Relaxed structures: WReS2Te2

Hydrostatic pressure was applied to WReS2Te2. The atoms and the lattice relaxed at each pressure.

WReS2Te2 (Cm), relaxed in BEEF-vdW (VASP):
{"group": "Cm", "cell": {"a": 28.846, "b": 3.297, "c": 5.936, "beta": 100.71}, "sites": [["Re", "2a", 0.3766, 0.5, 0.2633], ["Re", "2a", 0.3779, 0, 0.6472], ["S", "2a", 0.0746, 0.5, 0.9249], ["S", "2a", 0.1797, 0, 0.5212], ["S", "2a", 0.183, 0.5, 0.0201], ["S", "2a", 0.4354, 0.5, 0.5967], ["Te", "2a", 0.0609, 0, 0.413], ["Te", "2a", 0.3009, 0.5, 0.4629], ["Te", "2a", 0.3195, 0, 0.9656], ["Te", "2a", 0.4349, 0, 0.0768], ["W", "2a", 0.1282, 0, 0.8136], ["W", "2a", 0.1285, 0.5, 0.2947]]}

WReS2Te2 (Cm), relaxed in r2SCAN+D3(BJ)-ATM (our DFT code):
{"group": "Cm", "cell": {"a": 27.755, "b": 3.271, "c": 5.893, "beta": 101.22}, "sites": [["Re", "2a", 0.3766, 0.5, 0.2639], ["Re", "2a", 0.3777, 0, 0.6488], ["S", "2a", 0.0729, 0.5, 0.9214], ["S", "2a", 0.1815, 0, 0.5227], ["S", "2a", 0.1851, 0.5, 0.0212], ["S", "2a", 0.437, 0.5, 0.6001], ["Te", "2a", 0.0591, 0, 0.4093], ["Te", "2a", 0.299, 0.5, 0.4627], ["Te", "2a", 0.3176, 0, 0.9644], ["Te", "2a", 0.4364, 0, 0.0794], ["W", "2a", 0.1284, 0, 0.8126], ["W", "2a", 0.1287, 0.5, 0.2936]]}

WReS2Te2 (Cm), relaxed in LDA (SIESTA):
{"group": "Cm", "cell": {"a": 26.851, "b": 3.24, "c": 5.813, "beta": 101.19}, "sites": [["Re", "2a", 0.3766, 0.5, 0.2626], ["Re", "2a", 0.3781, 0, 0.6464], ["S", "2a", 0.0713, 0.5, 0.9239], ["S", "2a", 0.184, 0, 0.5267], ["S", "2a", 0.1877, 0.5, 0.0242], ["S", "2a", 0.4394, 0.5, 0.6001], ["Te", "2a", 0.0563, 0, 0.4106], ["Te", "2a", 0.2945, 0.5, 0.455], ["Te", "2a", 0.314, 0, 0.9595], ["Te", "2a", 0.4398, 0, 0.0793], ["W", "2a", 0.1288, 0, 0.8153], ["W", "2a", 0.1295, 0.5, 0.2962]]}

WReS2Te2 (Cm), at 2 GPa, relaxed in r2SCAN+D3(BJ) (our DFT code):
{"group": "Cm", "cell": {"a": 26.723, "b": 3.245, "c": 5.851, "beta": 101.69}, "sites": [["Re", "2a", 0.377, 0.5, 0.2642], ["Re", "2a", 0.3781, 0, 0.6503], ["S", "2a", 0.0701, 0.5, 0.918], ["S", "2a", 0.1835, 0, 0.5254], ["S", "2a", 0.1872, 0.5, 0.0226], ["S", "2a", 0.4401, 0.5, 0.6044], ["Te", "2a", 0.0563, 0, 0.4057], ["Te", "2a", 0.2966, 0.5, 0.4607], ["Te", "2a", 0.3152, 0, 0.9622], ["Te", "2a", 0.4391, 0, 0.0817], ["W", "2a", 0.1281, 0, 0.8119], ["W", "2a", 0.1286, 0.5, 0.2929]]}

WReS2Te2 (Cm), at 2 GPa, relaxed in rVV10 (our DFT code):
{"group": "Cm", "cell": {"a": 26.972, "b": 3.3, "c": 5.94, "beta": 101.53}, "sites": [["Re", "2a", 0.3771, 0.5, 0.2629], ["Re", "2a", 0.3782, 0, 0.6477], ["S", "2a", 0.0699, 0.5, 0.9209], ["S", "2a", 0.1837, 0, 0.5268], ["S", "2a", 0.1876, 0.5, 0.0233], ["S", "2a", 0.4407, 0.5, 0.6025], ["Te", "2a", 0.0558, 0, 0.4086], ["Te", "2a", 0.2956, 0.5, 0.458], ["Te", "2a", 0.3146, 0, 0.9611], ["Te", "2a", 0.4399, 0, 0.0796], ["W", "2a", 0.1281, 0, 0.8143], ["W", "2a", 0.1287, 0.5, 0.2944]]}

WReS2Te2 (Cm), at 2 GPa, relaxed in BEEF-vdW (VASP):
{"group": "Cm", "cell": {"a": 27.438, "b": 3.274, "c": 5.894, "beta": 101.24}, "sites": [["Re", "2a", 0.3768, 0.5, 0.2623], ["Re", "2a", 0.378, 0, 0.6481], ["S", "2a", 0.0715, 0.5, 0.9223], ["S", "2a", 0.1826, 0, 0.5252], ["S", "2a", 0.1862, 0.5, 0.0226], ["S", "2a", 0.4389, 0.5, 0.6003], ["Te", "2a", 0.0575, 0, 0.4098], ["Te", "2a", 0.2974, 0.5, 0.4599], ["Te", "2a", 0.3161, 0, 0.9623], ["Te", "2a", 0.4381, 0, 0.0786], ["W", "2a", 0.1282, 0, 0.8138], ["W", "2a", 0.1287, 0.5, 0.2949]]}

WReS2Te2 (Cm), at 2 GPa, relaxed in r2SCAN+D3(BJ)-ATM (our DFT code):
{"group": "Cm", "cell": {"a": 26.885, "b": 3.25, "c": 5.86, "beta": 101.62}, "sites": [["Re", "2a", 0.377, 0.5, 0.2642], ["Re", "2a", 0.3781, 0, 0.6501], ["S", "2a", 0.0706, 0.5, 0.9186], ["S", "2a", 0.1832, 0, 0.5249], ["S", "2a", 0.1869, 0.5, 0.0223], ["S", "2a", 0.4396, 0.5, 0.6037], ["Te", "2a", 0.0567, 0, 0.4063], ["Te", "2a", 0.297, 0.5, 0.4611], ["Te", "2a", 0.3157, 0, 0.9626], ["Te", "2a", 0.4387, 0, 0.0814], ["W", "2a", 0.1281, 0, 0.812], ["W", "2a", 0.1286, 0.5, 0.2929]]}

WReS2Te2 (Cm), at 2 GPa, relaxed in HSE06+D3(BJ) (our DFT code):
{"group": "Cm", "cell": {"a": 25.824, "b": 3.186, "c": 5.754, "beta": 102.0}, "sites": [["Re", "2a", 0.3773, 0.5, 0.2641], ["Re", "2a", 0.3783, 0, 0.653], ["S", "2a", 0.0677, 0.5, 0.9148], ["S", "2a", 0.1859, 0, 0.5281], ["S", "2a", 0.1893, 0.5, 0.0237], ["S", "2a", 0.4425, 0.5, 0.6083], ["Te", "2a", 0.0539, 0, 0.4021], ["Te", "2a", 0.2946, 0.5, 0.4589], ["Te", "2a", 0.3128, 0, 0.9606], ["Te", "2a", 0.4412, 0, 0.0834], ["W", "2a", 0.128, 0, 0.8102], ["W", "2a", 0.1287, 0.5, 0.2928]]}

WReS2Te2 (Cm), at 2 GPa, relaxed in LDA (SIESTA):
{"group": "Cm", "cell": {"a": 26.278, "b": 3.222, "c": 5.78, "beta": 101.46}, "sites": [["Re", "2a", 0.3769, 0.5, 0.2624], ["Re", "2a", 0.3783, 0, 0.6479], ["S", "2a", 0.0694, 0.5, 0.9216], ["S", "2a", 0.1852, 0, 0.5285], ["S", "2a", 0.189, 0.5, 0.0246], ["S", "2a", 0.4413, 0.5, 0.603], ["Te", "2a", 0.0547, 0, 0.4084], ["Te", "2a", 0.2933, 0.5, 0.4542], ["Te", "2a", 0.3124, 0, 0.9584], ["Te", "2a", 0.4415, 0, 0.0807], ["W", "2a", 0.1285, 0, 0.8149], ["W", "2a", 0.1294, 0.5, 0.2955]]}

WReS2Te2 (Cm), at 4 GPa, relaxed in r2SCAN+D3(BJ) (our DFT code):
{"group": "Cm", "cell": {"a": 26.243, "b": 3.227, "c": 5.819, "beta": 101.92}, "sites": [["Re", "2a", 0.3772, 0.5, 0.2642], ["Re", "2a", 0.3783, 0, 0.6512], ["S", "2a", 0.0687, 0.5, 0.9162], ["S", "2a", 0.1846, 0, 0.5269], ["S", "2a", 0.1883, 0.5, 0.0232], ["S", "2a", 0.4416, 0.5, 0.6068], ["Te", "2a", 0.0549, 0, 0.4039], ["Te", "2a", 0.2954, 0.5, 0.4598], ["Te", "2a", 0.3139, 0, 0.961], ["Te", "2a", 0.4404, 0, 0.0828], ["W", "2a", 0.128, 0, 0.8114], ["W", "2a", 0.1286, 0.5, 0.2925]]}

WReS2Te2 (Cm), at 4 GPa, relaxed in rVV10 (our DFT code):
{"group": "Cm", "cell": {"a": 26.509, "b": 3.28, "c": 5.905, "beta": 101.75}, "sites": [["Re", "2a", 0.3773, 0.5, 0.2629], ["Re", "2a", 0.3783, 0, 0.649], ["S", "2a", 0.0685, 0.5, 0.9188], ["S", "2a", 0.1848, 0, 0.5282], ["S", "2a", 0.1887, 0.5, 0.0238], ["S", "2a", 0.4421, 0.5, 0.605], ["Te", "2a", 0.0546, 0, 0.4067], ["Te", "2a", 0.2945, 0.5, 0.4573], ["Te", "2a", 0.3133, 0, 0.96], ["Te", "2a", 0.4411, 0, 0.0808], ["W", "2a", 0.128, 0, 0.8137], ["W", "2a", 0.1288, 0.5, 0.2938]]}

WReS2Te2 (Cm), at 4 GPa, relaxed in BEEF-vdW (VASP):
{"group": "Cm", "cell": {"a": 26.783, "b": 3.253, "c": 5.857, "beta": 101.54}, "sites": [["Re", "2a", 0.3771, 0.5, 0.2622], ["Re", "2a", 0.3781, 0, 0.6494], ["S", "2a", 0.0697, 0.5, 0.9199], ["S", "2a", 0.1841, 0, 0.5271], ["S", "2a", 0.1877, 0.5, 0.0234], ["S", "2a", 0.4408, 0.5, 0.6032], ["Te", "2a", 0.0557, 0, 0.4074], ["Te", "2a", 0.2958, 0.5, 0.4587], ["Te", "2a", 0.3143, 0, 0.9608], ["Te", "2a", 0.4398, 0, 0.0802], ["W", "2a", 0.1281, 0, 0.8133], ["W", "2a", 0.1288, 0.5, 0.2944]]}

WReS2Te2 (Cm), at 4 GPa, relaxed in r2SCAN+D3(BJ)-ATM (our DFT code):
{"group": "Cm", "cell": {"a": 26.365, "b": 3.232, "c": 5.828, "beta": 101.86}, "sites": [["Re", "2a", 0.3772, 0.5, 0.2642], ["Re", "2a", 0.3782, 0, 0.651], ["S", "2a", 0.0691, 0.5, 0.9167], ["S", "2a", 0.1843, 0, 0.5265], ["S", "2a", 0.1881, 0.5, 0.023], ["S", "2a", 0.4412, 0.5, 0.6062], ["Te", "2a", 0.0553, 0, 0.4044], ["Te", "2a", 0.2957, 0.5, 0.46], ["Te", "2a", 0.3143, 0, 0.9614], ["Te", "2a", 0.44, 0, 0.0825], ["W", "2a", 0.128, 0, 0.8116], ["W", "2a", 0.1286, 0.5, 0.2925]]}

WReS2Te2 (Cm), at 4 GPa, relaxed in HSE06+D3(BJ) (our DFT code):
{"group": "Cm", "cell": {"a": 25.506, "b": 3.17, "c": 5.725, "beta": 102.12}, "sites": [["Re", "2a", 0.3774, 0.5, 0.2639], ["Re", "2a", 0.3783, 0, 0.6536], ["S", "2a", 0.0667, 0.5, 0.9136], ["S", "2a", 0.1867, 0, 0.5293], ["S", "2a", 0.1901, 0.5, 0.0241], ["S", "2a", 0.4435, 0.5, 0.6099], ["Te", "2a", 0.053, 0, 0.4011], ["Te", "2a", 0.2938, 0.5, 0.4582], ["Te", "2a", 0.3117, 0, 0.9597], ["Te", "2a", 0.4421, 0, 0.084], ["W", "2a", 0.128, 0, 0.81], ["W", "2a", 0.1288, 0.5, 0.2926]]}

WReS2Te2 (Cm), at 4 GPa, relaxed in LDA (SIESTA):
{"group": "Cm", "cell": {"a": 25.899, "b": 3.205, "c": 5.749, "beta": 101.64}, "sites": [["Re", "2a", 0.3771, 0.5, 0.262], ["Re", "2a", 0.3784, 0, 0.6489], ["S", "2a", 0.0682, 0.5, 0.9199], ["S", "2a", 0.186, 0, 0.53], ["S", "2a", 0.1899, 0.5, 0.025], ["S", "2a", 0.4425, 0.5, 0.6051], ["Te", "2a", 0.0537, 0, 0.4071], ["Te", "2a", 0.2925, 0.5, 0.4536], ["Te", "2a", 0.3112, 0, 0.9574], ["Te", "2a", 0.4426, 0, 0.0814], ["W", "2a", 0.1284, 0, 0.8147], ["W", "2a", 0.1294, 0.5, 0.295]]}

WReS2Te2 (Cm), at 6 GPa, relaxed in r2SCAN+D3(BJ) (our DFT code):
{"group": "Cm", "cell": {"a": 25.89, "b": 3.21, "c": 5.789, "beta": 102.07}, "sites": [["Re", "2a", 0.3774, 0.5, 0.2641], ["Re", "2a", 0.3783, 0, 0.652], ["S", "2a", 0.0676, 0.5, 0.9147], ["S", "2a", 0.1854, 0, 0.5282], ["S", "2a", 0.1892, 0.5, 0.0237], ["S", "2a", 0.4428, 0.5, 0.6087], ["Te", "2a", 0.054, 0, 0.4026], ["Te", "2a", 0.2945, 0.5, 0.4591], ["Te", "2a", 0.3129, 0, 0.96], ["Te", "2a", 0.4413, 0, 0.0836], ["W", "2a", 0.1279, 0, 0.8111], ["W", "2a", 0.1286, 0.5, 0.2922]]}

WReS2Te2 (Cm), at 6 GPa, relaxed in rVV10 (our DFT code):
{"group": "Cm", "cell": {"a": 26.165, "b": 3.261, "c": 5.872, "beta": 101.91}, "sites": [["Re", "2a", 0.3774, 0.5, 0.2628], ["Re", "2a", 0.3784, 0, 0.65], ["S", "2a", 0.0674, 0.5, 0.9172], ["S", "2a", 0.1856, 0, 0.5294], ["S", "2a", 0.1896, 0.5, 0.0242], ["S", "2a", 0.4432, 0.5, 0.607], ["Te", "2a", 0.0536, 0, 0.4053], ["Te", "2a", 0.2937, 0.5, 0.4568], ["Te", "2a", 0.3122, 0, 0.9591], ["Te", "2a", 0.4421, 0, 0.0817], ["W", "2a", 0.1279, 0, 0.8132], ["W", "2a", 0.1288, 0.5, 0.2934]]}

WReS2Te2 (Cm), at 6 GPa, relaxed in BEEF-vdW (VASP):
{"group": "Cm", "cell": {"a": 26.343, "b": 3.235, "c": 5.823, "beta": 101.75}, "sites": [["Re", "2a", 0.3772, 0.5, 0.2623], ["Re", "2a", 0.3783, 0, 0.6507], ["S", "2a", 0.0683, 0.5, 0.9178], ["S", "2a", 0.1851, 0, 0.5284], ["S", "2a", 0.1888, 0.5, 0.0238], ["S", "2a", 0.4422, 0.5, 0.6059], ["Te", "2a", 0.0545, 0, 0.4053], ["Te", "2a", 0.2948, 0.5, 0.4581], ["Te", "2a", 0.313, 0, 0.9598], ["Te", "2a", 0.441, 0, 0.0816], ["W", "2a", 0.128, 0, 0.8126], ["W", "2a", 0.1288, 0.5, 0.2938]]}

WReS2Te2 (Cm), at 6 GPa, relaxed in r2SCAN+D3(BJ)-ATM (our DFT code):
{"group": "Cm", "cell": {"a": 25.99, "b": 3.215, "c": 5.798, "beta": 102.03}, "sites": [["Re", "2a", 0.3773, 0.5, 0.2641], ["Re", "2a", 0.3783, 0, 0.6518], ["S", "2a", 0.0679, 0.5, 0.9152], ["S", "2a", 0.1852, 0, 0.5278], ["S", "2a", 0.189, 0.5, 0.0236], ["S", "2a", 0.4425, 0.5, 0.6081], ["Te", "2a", 0.0542, 0, 0.403], ["Te", "2a", 0.2948, 0.5, 0.4593], ["Te", "2a", 0.3132, 0, 0.9603], ["Te", "2a", 0.4411, 0, "1/12"], ["W", "2a", 0.1279, 0, 0.8113], ["W", "2a", 0.1286, 0.5, 0.2922]]}

WReS2Te2 (Cm), at 6 GPa, relaxed in HSE06+D3(BJ) (our DFT code):
{"group": "Cm", "cell": {"a": 25.255, "b": 3.155, "c": 5.696, "beta": 102.21}, "sites": [["Re", "2a", 0.3774, 0.5, 0.2636], ["Re", "2a", 0.3783, 0, 0.6541], ["S", "2a", 0.0658, 0.5, 0.9126], ["S", "2a", 0.1873, 0, 0.5303], ["S", "2a", 0.1908, 0.5, 0.0244], ["S", "2a", 0.4444, 0.5, 0.6114], ["Te", "2a", 0.0523, 0, 0.4004], ["Te", "2a", 0.2931, 0.5, 0.4576], ["Te", "2a", 0.3108, 0, 0.9589], ["Te", "2a", 0.4428, 0, 0.0844], ["W", "2a", 0.1279, 0, 0.8099], ["W", "2a", 0.1288, 0.5, 0.2924]]}

WReS2Te2 (Cm), at 6 GPa, relaxed in LDA (SIESTA):
{"group": "Cm", "cell": {"a": 25.613, "b": 3.19, "c": 5.718, "beta": 101.77}, "sites": [["Re", "2a", 0.3772, 0.5, 0.2617], ["Re", "2a", 0.3784, 0, 0.6501], ["S", "2a", 0.0671, 0.5, 0.9181], ["S", "2a", 0.1867, 0, 0.5308], ["S", "2a", 0.1907, 0.5, 0.025], ["S", "2a", 0.4436, 0.5, 0.6071], ["Te", "2a", 0.0529, 0, 0.4058], ["Te", "2a", 0.2918, 0.5, 0.4536], ["Te", "2a", 0.3102, 0, 0.9569], ["Te", "2a", 0.4435, 0, 0.0824], ["W", "2a", 0.1283, 0, 0.8142], ["W", "2a", 0.1294, 0.5, 0.2943]]}
